Relaxed structures: NiF3

Films of NiF3 with (11-20) faces were cut to different thicknesses. Each has the bulk's composition, and bare surfaces. The in-plane lattice was held at the bulk's, and all atoms relaxed.

NiF3 (R-3), spin-polarized, relaxed in PBEsol:
{"group": "R-3", "cell": {"a": 4.792, "c": 12.887}, "sites": [["F", "18f", 0.008, 0.6371, 0.2486], ["Ni", "3a", 0, 0, 0], ["Ni", "3b", 0, 0, 0.5]]}

The (11-20) surface of NiF3 (R-3), 4.8 Å film, spin-polarized, relaxed in PBEsol:
16
Lattice="7.0049 0.0009 0 -0.4496 5.0897 0 0 0 17.2111" pbc="T T F"
F 6.471 1.177 6.387
F 3.587 3.914 6.387
F 1.526 2.545 6.767
Ni -0.206 2.49 7.44
Ni 3.258 2.6 7.44
F 5.029 2.546 7.982
F 2.98 0.962 8.159
F 0.073 4.128 8.159
F 0.298 1.583 9.052
F 2.755 3.507 9.052
F 5.254 0.001 9.23
Ni 3.483 0.055 9.771
Ni -0.43 5.035 9.771
F 1.751 0 10.444
F 3.812 1.369 10.824
F 6.246 3.722 10.824

The (11-20) surface of NiF3 (R-3), 4.8 Å film, spin-polarized, relaxed in r2SCAN:
16
Lattice="6.997 -0.0275 0 -0.4698 5.0963 0 0 0 17.2111" pbc="T T F"
F 6.438 1.105 6.45
F 3.588 3.95 6.45
F 1.514 2.541 6.748
Ni -0.212 2.486 7.443
Ni 3.24 2.597 7.443
F 5.013 2.528 7.983
F 2.939 0.968 8.181
F 0.09 4.114 8.181
F 0.325 1.566 9.03
F 2.704 3.516 9.03
F 5.248 -0.021 9.228
Ni 3.475 0.049 9.768
Ni -0.447 5.034 9.768
F 1.749 -0.007 10.463
F 3.823 1.402 10.761
F 6.203 3.653 10.761

The (11-20) surface of NiF3 (R-3), 7.2 Å film, spin-polarized, relaxed in PBEsol:
24
Lattice="7.0049 0.0009 0 -0.4496 5.0897 0 0 0 19.6068" pbc="T T F"
F 6.44 1.25 6.331
F 3.617 3.841 6.331
F 1.526 2.545 6.772
Ni -0.211 2.518 7.438
Ni 3.264 2.572 7.438
F 5.029 2.545 7.995
F 2.981 0.942 8.223
F 0.072 4.149 8.223
F 0.339 1.588 8.993
F 2.713 3.502 8.993
F 5.253 0 9.166
Ni 0 0 9.803
Ni 3.502 0 9.803
F 1.752 0 10.441
F 3.842 1.589 10.614
F 6.216 3.502 10.614
F 6.484 0.942 11.384
F 3.575 4.149 11.384
F 1.527 2.545 11.612
Ni 3.291 2.518 12.169
Ni 6.767 2.573 12.168
F 5.029 2.545 12.835
F 2.938 1.249 13.276
F 0.115 3.841 13.276

The (11-20) surface of NiF3 (R-3), 7.2 Å film, spin-polarized, relaxed in r2SCAN:
24
Lattice="6.997 -0.0275 0 -0.4698 5.0963 0 0 0 19.6068" pbc="T T F"
F 6.425 1.155 6.406
F 3.601 3.9 6.406
F 1.514 2.541 6.748
Ni -0.217 2.513 7.43
Ni 3.246 2.57 7.43
F 5.013 2.528 7.985
F 2.946 0.958 8.205
F 0.083 4.124 8.205
F 0.337 1.571 8.996
F 2.692 3.512 8.996
F 5.248 -0.021 9.152
Ni 0 0 9.803
Ni 3.499 -0.014 9.803
F 1.749 -0.007 10.455
F 3.836 1.557 10.611
F 6.19 3.498 10.611
F 6.445 0.945 11.402
F 3.581 4.111 11.402
F 1.514 2.541 11.622
Ni 3.282 2.499 12.176
Ni 6.744 2.556 12.176
F 5.013 2.528 12.859
F 2.926 1.169 13.201
F 0.103 3.914 13.201

The (11-20) surface of NiF3 (R-3), 9.6 Å film, spin-polarized, relaxed in PBEsol:
32
Lattice="7.0049 0.0009 0 -0.4496 5.0897 0 0 0 22.0025" pbc="T T F"
F 6.446 1.237 6.344
F 3.612 3.854 6.345
F 1.526 2.545 6.769
Ni -0.211 2.512 7.441
Ni 3.264 2.578 7.442
F 5.03 2.545 7.996
F 2.989 0.947 8.225
F 0.065 4.143 8.225
F 0.351 1.578 8.981
F 2.703 3.511 8.981
F 5.255 0.001 9.173
Ni 3.502 0.023 9.802
Ni 6.556 5.067 9.801
F 1.3 5.089 10.428
F 3.815 1.62 10.661
F 6.242 3.471 10.66
F 6.467 0.926 11.341
F 3.591 4.165 11.342
F 1.528 2.546 11.574
Ni 6.78 2.523 12.201
Ni 3.277 2.569 12.201
F 5.027 2.545 12.829
F 2.927 0.967 13.022
F 0.125 4.124 13.022
F 0.289 1.598 13.778
F 2.763 3.492 13.778
F 5.253 0.001 14.007
Ni 3.489 0.033 14.561
Ni -0.436 5.057 14.561
F 1.751 0.001 15.233
F 3.836 1.309 15.658
F 6.221 3.782 15.658

The (11-20) surface of NiF3 (R-3), 9.6 Å film, spin-polarized, relaxed in r2SCAN:
32
Lattice="6.997 -0.0275 0 -0.4698 5.0963 0 0 0 22.0025" pbc="T T F"
F 6.459 1.139 6.414
F 3.634 3.873 6.407
F 1.551 2.521 6.759
Ni -0.183 2.493 7.444
Ni 3.28 2.556 7.445
F 5.044 2.512 7.994
F 2.986 0.935 8.227
F 0.108 4.107 8.223
F 0.383 1.553 8.993
F 2.723 3.508 8.988
F 5.314 -0.015 9.16
Ni 3.515 0.003 9.804
Ni -0.452 5.064 9.807
F 1.246 5.06 10.453
F 3.809 1.578 10.646
F 6.192 3.449 10.638
F 6.452 0.929 11.356
F 3.599 4.154 11.364
F 1.548 2.57 11.55
Ni 6.745 2.504 12.198
Ni 3.246 2.567 12.195
F 4.947 2.522 12.842
F 2.881 0.981 13.01
F 0.071 4.123 13.015
F 0.278 1.599 13.776
F 2.685 3.524 13.779
F 5.216 -0.005 14.008
Ni 3.446 0.041 14.559
Ni 6.511 5.047 14.557
F 1.713 0.013 15.244
F 3.802 1.368 15.588
F 6.157 3.73 15.596

The (11-20) surface of NiF3 (R-3), 12.0 Å film, spin-polarized, relaxed in PBEsol:
40
Lattice="7.0049 0.0009 0 -0.4496 5.0897 0 0 0 24.3981" pbc="T T F"
F 6.441 1.25 6.345
F 3.615 3.84 6.344
F 1.525 2.545 6.778
Ni -0.214 2.518 7.449
Ni 3.265 2.572 7.449
F 5.028 2.546 8.007
F 2.986 0.939 8.237
F 0.066 4.15 8.237
F 0.354 1.582 8.983
F 2.698 3.508 8.983
F 5.253 0 9.169
Ni 3.502 0.014 9.806
Ni 6.555 5.076 9.806
F 1.751 0 10.436
F 3.819 1.608 10.663
F 6.239 3.483 10.664
F 6.462 0.933 11.325
F 3.596 4.158 11.324
F 1.527 2.545 11.573
Ni -0.225 2.545 12.199
Ni 3.278 2.545 12.199
F 5.029 2.546 12.825
F 2.96 0.933 13.074
F 0.094 4.157 13.074
F 0.316 1.608 13.734
F 2.737 3.483 13.735
F 5.254 0.001 13.962
Ni 0 0.014 14.592
Ni 3.053 5.076 14.592
F 1.752 0.001 15.229
F 3.858 1.582 15.415
F 6.201 3.509 15.415
F 6.49 0.94 16.161
F 3.569 4.152 16.161
F 1.527 2.545 16.391
Ni 3.291 2.519 16.949
Ni 6.769 2.572 16.949
F 5.03 2.546 17.62
F 2.94 1.251 18.054
F 0.114 3.841 18.053

The (11-20) surface of NiF3 (R-3), 12.0 Å film, spin-polarized, relaxed in r2SCAN:
40
Lattice="6.997 -0.0275 0 -0.4698 5.0963 0 0 0 24.3981" pbc="T T F"
F 6.419 1.176 6.405
F 3.603 3.88 6.406
F 1.513 2.541 6.766
Ni -0.221 2.518 7.448
Ni 3.246 2.565 7.448
F 5.012 2.528 8.001
F 2.956 0.945 8.237
F 0.07 4.139 8.237
F 0.346 1.569 8.986
F 2.68 3.513 8.986
F 5.246 -0.021 9.162
Ni 3.498 0 9.808
Ni 6.526 5.055 9.808
F 1.749 -0.006 10.446
F 3.817 1.576 10.648
F 6.209 3.48 10.648
F 6.446 0.921 11.331
F 3.579 4.133 11.331
F 1.515 2.542 11.568
Ni -0.235 2.548 12.199
Ni 3.264 2.534 12.199
F 5.012 2.527 12.83
F 2.948 0.936 13.067
F 0.081 4.148 13.067
F 0.318 1.589 13.75
F 2.711 3.493 13.75
F 4.778 5.075 13.952
Ni 0.001 0.014 14.59
Ni 3.029 5.069 14.59
F 1.751 -0.007 15.236
F 3.848 1.556 15.412
F 6.181 3.499 15.412
F 6.457 0.93 16.161
F 3.571 4.124 16.162
F 1.516 2.541 16.397
Ni 3.281 2.504 16.95
Ni 6.748 2.551 16.95
F 5.015 2.527 17.632
F 2.924 1.189 17.992
F 0.108 3.893 17.993
